Relaxed structures: CaZrIr2Al

In CaZrIr2Al, every Zr atom was replaced by Hf or Ta. Each began in the structure of CaZrIr2Al, and the atoms and the lattice relaxed within its symmetry.

CaZrIr2Al (I-4m2), relaxed in SOGGA11 (VASP):
{"group": "I-4m2", "cell": {"a": 4.284, "c": 11.263}, "sites": [["Al", "2d", 0, 0.5, 0.75], ["Ca", "2a", 0, 0, 0], ["Ir", "4e", 0, 0, 0.3856], ["Zr", "2c", 0, 0.5, 0.25]]}

CaZrIr2Al (I-4m2), relaxed in WC (Quantum ESPRESSO):
{"group": "I-4m2", "cell": {"a": 4.198, "c": 11.317}, "sites": [["Al", "2d", 0, 0.5, 0.75], ["Ca", "2a", 0, 0, 0], ["Ir", "4e", 0, 0, 0.3879], ["Zr", "2c", 0, 0.5, 0.25]]}

CaZrIr2Al (I-4m2), relaxed in r2SCAN+D3(BJ) (our DFT code):
{"group": "I-4m2", "cell": {"a": 4.197, "c": 11.308}, "sites": [["Al", "2d", 0, 0.5, 0.75], ["Ca", "2a", 0, 0, 0], ["Ir", "4e", 0, 0, 0.3878], ["Zr", "2c", 0, 0.5, 0.25]]}

CaZrIr2Al (I-4m2), relaxed in HSE06 (our DFT code):
{"group": "I-4m2", "cell": {"a": 4.213, "c": 11.347}, "sites": [["Al", "2d", 0, 0.5, 0.75], ["Ca", "2a", 0, 0, 0], ["Ir", "4e", 0, 0, 0.3873], ["Zr", "2c", 0, 0.5, 0.25]]}

CaZrIr2Al (I-4m2), relaxed in HSE12s (our DFT code):
{"group": "I-4m2", "cell": {"a": 4.208, "c": 11.338}, "sites": [["Al", "2d", 0, 0.5, 0.75], ["Ca", "2a", 0, 0, 0], ["Ir", "4e", 0, 0, 0.387], ["Zr", "2c", 0, 0.5, 0.25]]}

CaZrIr2Al (I-4m2), relaxed in LDA (SIESTA):
{"group": "I-4m2", "cell": {"a": 4.152, "c": 11.234}, "sites": [["Al", "2d", 0, 0.5, 0.75], ["Ca", "2a", 0, 0, 0], ["Ir", "4e", 0, 0, 0.3878], ["Zr", "2c", 0, 0.5, 0.25]]}

CaHfIr2Al (I-4m2), relaxed in PBEsol (our DFT code):
{"group": "I-4m2", "cell": {"a": 4.167, "c": 11.316}, "sites": [["Al", "2d", 0, 0.5, 0.75], ["Ca", "2a", 0, 0, 0], ["Hf", "2c", 0, 0.5, 0.25], ["Ir", "4e", 0, 0, 0.3874]]}

CaHfIr2Al (I-4m2), relaxed in SOGGA11 (VASP):
{"group": "I-4m2", "cell": {"a": 4.271, "c": 11.305}, "sites": [["Al", "2d", 0, 0.5, 0.75], ["Ca", "2a", 0, 0, 0], ["Hf", "2c", 0, 0.5, 0.25], ["Ir", "4e", 0, 0, 0.3855]]}

CaHfIr2Al (I-4m2), relaxed in WC (Quantum ESPRESSO):
{"group": "I-4m2", "cell": {"a": 4.176, "c": 11.318}, "sites": [["Al", "2d", 0, 0.5, 0.75], ["Ca", "2a", 0, 0, 0], ["Hf", "2c", 0, 0.5, 0.25], ["Ir", "4e", 0, 0, 0.3872]]}

CaHfIr2Al (I-4m2), relaxed in HSE06 (our DFT code):
{"group": "I-4m2", "cell": {"a": 4.196, "c": 11.358}, "sites": [["Al", "2d", 0, 0.5, 0.75], ["Ca", "2a", 0, 0, 0], ["Hf", "2c", 0, 0.5, 0.25], ["Ir", "4e", 0, 0, 0.387]]}

CaHfIr2Al (I-4m2), relaxed in HSE12s (our DFT code):
{"group": "I-4m2", "cell": {"a": 4.191, "c": 11.35}, "sites": [["Al", "2d", 0, 0.5, 0.75], ["Ca", "2a", 0, 0, 0], ["Hf", "2c", 0, 0.5, 0.25], ["Ir", "4e", 0, 0, 0.3868]]}

CaHfIr2Al (I-4m2), relaxed in LDA (SIESTA):
{"group": "I-4m2", "cell": {"a": 4.121, "c": 11.247}, "sites": [["Al", "2d", 0, 0.5, 0.75], ["Ca", "2a", 0, 0, 0], ["Hf", "2c", 0, 0.5, 0.25], ["Ir", "4e", 0, 0, 0.3871]]}

CaTaIr2Al (I-4m2), relaxed in PBEsol (our DFT code):
{"group": "I-4m2", "cell": {"a": 4.131, "c": 11.111}, "sites": [["Al", "2d", 0, 0.5, 0.75], ["Ca", "2a", 0, 0, 0], ["Ir", "4e", 0, 0, 0.3842], ["Ta", "2c", 0, 0.5, 0.25]]}

CaTaIr2Al (I-4m2), relaxed in SOGGA11 (VASP):
{"group": "I-4m2", "cell": {"a": 4.225, "c": 11.122}, "sites": [["Al", "2d", 0, 0.5, 0.75], ["Ca", "2a", 0, 0, 0], ["Ir", "4e", 0, 0, 0.382], ["Ta", "2c", 0, 0.5, 0.25]]}

CaTaIr2Al (I-4m2), relaxed in WC (Quantum ESPRESSO):
{"group": "I-4m2", "cell": {"a": 4.141, "c": 11.117}, "sites": [["Al", "2d", 0, 0.5, 0.75], ["Ca", "2a", 0, 0, 0], ["Ir", "4e", 0, 0, 0.3841], ["Ta", "2c", 0, 0.5, 0.25]]}

CaTaIr2Al (I-4m2), relaxed in r2SCAN+D3(BJ) (our DFT code):
{"group": "I-4m2", "cell": {"a": 4.132, "c": 11.122}, "sites": [["Al", "2d", 0, 0.5, 0.75], ["Ca", "2a", 0, 0, 0], ["Ir", "4e", 0, 0, 0.384], ["Ta", "2c", 0, 0.5, 0.25]]}

CaTaIr2Al (I-4m2), relaxed in HSE06 (our DFT code):
{"group": "I-4m2", "cell": {"a": 4.134, "c": 11.225}, "sites": [["Al", "2d", 0, 0.5, 0.75], ["Ca", "2a", 0, 0, 0], ["Ir", "4e", 0, 0, 0.3832], ["Ta", "2c", 0, 0.5, 0.25]]}

CaTaIr2Al (I-4m2), relaxed in HSE12s (our DFT code):
{"group": "I-4m2", "cell": {"a": 4.13, "c": 11.21}, "sites": [["Al", "2d", 0, 0.5, 0.75], ["Ca", "2a", 0, 0, 0], ["Ir", "4e", 0, 0, 0.3828], ["Ta", "2c", 0, 0.5, 0.25]]}

CaTaIr2Al (I-4m2), relaxed in LDA (SIESTA):
{"group": "I-4m2", "cell": {"a": 4.097, "c": 11.022}, "sites": [["Al", "2d", 0, 0.5, 0.75], ["Ca", "2a", 0, 0, 0], ["Ir", "4e", 0, 0, 0.3842], ["Ta", "2c", 0, 0.5, 0.25]]}

CaTaIr2Al (I-4m2), held on the lattice of CaZrIr2Al, relaxed in r2SCAN (our DFT code):
{"group": "I-4m2", "cell": {"a": 4.221, "c": 11.34}, "sites": [["Al", "2d", 0, 0.5, 0.75], ["Ca", "2a", 0, 0, 0], ["Ir", "4e", 0, 0, 0.3819], ["Ta", "2c", 0, 0.5, 0.25]]}

CaTaIr2Al (I-4m2), held on the lattice of CaZrIr2Al, relaxed in PBEsol (our DFT code):
{"group": "I-4m2", "cell": {"a": 4.188, "c": 11.304}, "sites": [["Al", "2d", 0, 0.5, 0.75], ["Ca", "2a", 0, 0, 0], ["Ir", "4e", 0, 0, 0.3828], ["Ta", "2c", 0, 0.5, 0.25]]}

CaTaIr2Al (I-4m2), held on the lattice of CaZrIr2Al, relaxed in SOGGA11 (VASP):
{"group": "I-4m2", "cell": {"a": 4.284, "c": 11.262}, "sites": [["Al", "2d", 0, 0.5, 0.75], ["Ca", "2a", 0, 0, 0], ["Ir", "4e", 0, 0, 0.3805], ["Ta", "2c", 0, 0.5, 0.25]]}

CaTaIr2Al (I-4m2), held on the lattice of CaZrIr2Al, relaxed in WC (Quantum ESPRESSO):
{"group": "I-4m2", "cell": {"a": 4.198, "c": 11.317}, "sites": [["Al", "2d", 0, 0.5, 0.75], ["Ca", "2a", 0, 0, 0], ["Ir", "4e", 0, 0, 0.3827], ["Ta", "2c", 0, 0.5, 0.25]]}

CaTaIr2Al (I-4m2), held on the lattice of CaZrIr2Al, relaxed in HSE06 (our DFT code):
{"group": "I-4m2", "cell": {"a": 4.213, "c": 11.346}, "sites": [["Al", "2d", 0, 0.5, 0.75], ["Ca", "2a", 0, 0, 0], ["Ir", "4e", 0, 0, 0.3813], ["Ta", "2c", 0, 0.5, 0.25]]}

CaTaIr2Al (I-4m2), held on the lattice of CaZrIr2Al, relaxed in HSE12s (our DFT code):
{"group": "I-4m2", "cell": {"a": 4.208, "c": 11.338}, "sites": [["Al", "2d", 0, 0.5, 0.75], ["Ca", "2a", 0, 0, 0], ["Ir", "4e", 0, 0, 0.3808], ["Ta", "2c", 0, 0.5, 0.25]]}

CaTaIr2Al (I-4m2), held on the lattice of CaZrIr2Al, relaxed in LDA (SIESTA):
{"group": "I-4m2", "cell": {"a": 4.152, "c": 11.234}, "sites": [["Al", "2d", 0, 0.5, 0.75], ["Ca", "2a", 0, 0, 0], ["Ir", "4e", 0, 0, 0.383], ["Ta", "2c", 0, 0.5, 0.25]]}
